Relaxed structures: Ba3Mg2Hf3Sb10

In Ba3Mg2Hf3Sb10, every Sb atom was replaced by As or Bi. Each began in the structure of Ba3Mg2Hf3Sb10, and the atoms and the lattice relaxed within its symmetry.

Ba3Mg2Hf3As10 (Amm2), held on the lattice of Ba3Mg2Hf3Sb10, relaxed in PBE (VASP):
{"group": "Amm2", "cell": {"a": 6.563, "b": 16.6, "c": 9.359}, "sites": [["As", "2a", 0, 0, 0.6104], ["As", "2b", 0.5, 0, 0.292], ["As", "4d", 0, 0.1227, 0.1564], ["As", "4e", 0.5, 0.1192, 0.9278], ["As", "8f", 0.3154, 0.2065, 0.4725], ["Ba", "2b", 0.5, 0, 0.6351], ["Ba", "4d", 0, 0.177, 0.7753], ["Hf", "2a", 0, 0, 0.3352], ["Hf", "4e", 0.5, 0.155, 0.22], ["Mg", "4c", 0.2513, 0, 0.0392]]}
